Relaxed structures: UNi4Zn

In UNi4Zn, one U atom in 4 was replaced by Lu or Hf. All runs used one cell of 24 atoms, in which the atoms and the lattice relaxed.

UNi4Zn (F-43m), relaxed in r2SCAN+SOC:
{"group": "F-43m", "cell": {"a": 6.796}, "sites": [["Ni", "16e", 0.1263, 0.1263, 0.3737], ["U", "4d", 0.25, 0.25, 0.75], ["Zn", "4a", 0, 0, 0]]}

Lu substituting for U in UNi4Zn (F-43m), 1 in 4, relaxed in r2SCAN:
{"group": "P-43m", "cell": {"a": 6.785}, "sites": [["Lu", "1b", 0.5, 0.5, 0.5], ["Ni", "4e", 0.1231, 0.1231, 0.1231], ["Ni", "12i", 0.1198, 0.3738, 0.3738], ["U", "3d", 0, 0, 0.5], ["Zn", "4e", 0.2562, 0.2562, 0.7438]]}

Lu substituting for U in UNi4Zn (F-43m), 1 in 4, relaxed in PBEsol:
{"group": "P-43m", "cell": {"a": 6.758}, "sites": [["Lu", "1b", 0.5, 0.5, 0.5], ["Ni", "4e", 0.1232, 0.1232, 0.1232], ["Ni", "12i", 0.1199, 0.3736, 0.3736], ["U", "3d", 0, 0, 0.5], ["Zn", "4e", 0.2558, 0.2558, 0.7442]]}

Lu substituting for U in UNi4Zn (F-43m), 1 in 4, relaxed in PBEsol+SOC:
{"group": "P-43m", "cell": {"a": 6.759}, "sites": [["Lu", "1b", 0.5, 0.5, 0.5], ["Ni", "4e", 0.1233, 0.1233, 0.1233], ["Ni", "12i", 0.1203, 0.3738, 0.3738], ["U", "3d", 0, 0, 0.5], ["Zn", "4e", 0.2558, 0.2558, 0.7442]]}

Lu substituting for U in UNi4Zn (F-43m), 1 in 4, relaxed in r2SCAN+SOC:
{"group": "P-43m", "cell": {"a": 6.787}, "sites": [["Lu", "1b", 0.5, 0.5, 0.5], ["Ni", "4e", 0.1232, 0.1232, 0.1232], ["Ni", "12i", 0.1202, 0.374, 0.374], ["U", "3d", 0, 0, 0.5], ["Zn", "4e", 0.2562, 0.2562, 0.7438]]}

Lu substituting for U in UNi4Zn (F-43m), 1 in 4, relaxed in HSE06:
{"group": "P-43m", "cell": {"a": 6.783}, "sites": [["Lu", "1b", 0.5, 0.5, 0.5], ["Ni", "4e", 0.1229, 0.1229, 0.1229], ["Ni", "12i", 0.1185, 0.3728, 0.3728], ["U", "3d", 0, 0, 0.5], ["Zn", "4e", 0.2545, 0.2545, 0.7455]]}

Hf substituting for U in UNi4Zn (F-43m), 1 in 4, relaxed in r2SCAN:
{"group": "P-43m", "cell": {"a": 6.762}, "sites": [["Hf", "1b", 0.5, 0.5, 0.5], ["Ni", "4e", 0.1237, 0.1237, 0.1237], ["Ni", "12i", 0.124, 0.376, 0.376], ["U", "3d", 0, 0, 0.5], ["Zn", "4e", 0.258, 0.258, 0.742]]}

Hf substituting for U in UNi4Zn (F-43m), 1 in 4, relaxed in PBEsol:
{"group": "P-43m", "cell": {"a": 6.737}, "sites": [["Hf", "1b", 0.5, 0.5, 0.5], ["Ni", "4e", 0.1238, 0.1238, 0.1238], ["Ni", "12i", 0.1239, 0.3758, 0.3758], ["U", "3d", 0, 0, 0.5], ["Zn", "4e", 0.2575, 0.2575, 0.7425]]}

Hf substituting for U in UNi4Zn (F-43m), 1 in 4, relaxed in PBEsol+SOC:
{"group": "P-43m", "cell": {"a": 6.738}, "sites": [["Hf", "1b", 0.5, 0.5, 0.5], ["Ni", "4e", 0.1239, 0.1239, 0.1239], ["Ni", "12i", 0.1243, 0.3759, 0.3759], ["U", "3d", 0, 0, 0.5], ["Zn", "4e", 0.2574, 0.2574, 0.7426]]}

Hf substituting for U in UNi4Zn (F-43m), 1 in 4, relaxed in r2SCAN+SOC:
{"group": "P-43m", "cell": {"a": 6.765}, "sites": [["Hf", "1b", 0.5, 0.5, 0.5], ["Ni", "4e", 0.1238, 0.1238, 0.1238], ["Ni", "12i", 0.1244, 0.3762, 0.3762], ["U", "3d", 0, 0, 0.5], ["Zn", "4e", 0.2579, 0.2579, 0.7421]]}

Hf substituting for U in UNi4Zn (F-43m), 1 in 4, relaxed in HSE06:
{"group": "P-43m", "cell": {"a": 6.755}, "sites": [["Hf", "1b", 0.5, 0.5, 0.5], ["Ni", "4e", 0.1235, 0.1235, 0.1235], ["Ni", "12i", 0.1233, 0.3753, 0.3753], ["U", "3d", 0, 0, 0.5], ["Zn", "4e", 0.2565, 0.2565, 0.7435]]}
